Ca3In2Ge4 (C2/m)

This crystal was modelled from Ba3In2Ge4 (C2/m) by replacing Ba by Ca.

How was it computed?
The geometry is from r2SCAN (VASP, 520 eV cutoff) under symmetry constraints. Values from PBEsol (Quantum ESPRESSO) and the machine-learned potential PET-OMAD-S follow a separate relaxation.

Computing times, on virtual CPUs of a shared Intel Xeon server
Method | k-points | One run
r2SCAN (VASP) | 7×7×3 | not given
PBEsol (Quantum ESPRESSO) | 7×7×3 | 4.7 min on 8 CPUs
PET-OMAD-S | n/a | under 1 s on 1 CPU
One run is the wall time to compute the 9-atom cell from scratch, at fixed geometry with those k-points, plus any analysis of its bands, orbitals and charges, which differs between methods.

The density of states is a broadened average over interpolated bands, and can be 20% or more from the value at the Fermi level itself.

Where are the atoms?
The crystal is monoclinic (C2/m). Its primitive cell in extended XYZ format, in Å:
9
Lattice="6.2461 -2.0909 -0.1141 6.2461 2.0909 -0.1141 -3.32 0 8.4591" pbc="T T T"
Ge -0.253 0 3.281
Ge 9.426 0 4.95
Ge 0.503 0 8.059
Ge 8.669 0 0.171
In 1.566 0 5.522
In 7.606 0 2.709
Ca 0 0 0
Ca 3.875 0 2.528
Ca 5.297 0 5.703

What is known of its stability?
At 0 K, PET-OMAD-S finds no imaginary vibration in a supercell of 36 atoms.

What does the calculation predict?
Property | r2SCAN | PBEsol | PET-OMAD-S
Formation energy (eV/atom) | −0.496 | −0.459 | −0.463
Volume per atom (Å³) | 24.37 | 23.55 | 23.72
Bulk modulus (GPa) | n/a | n/a | 48
Density of states at E_F (states/eV per atom) | 0.12 | 0.25 | n/a

It has no band gap in r2SCAN.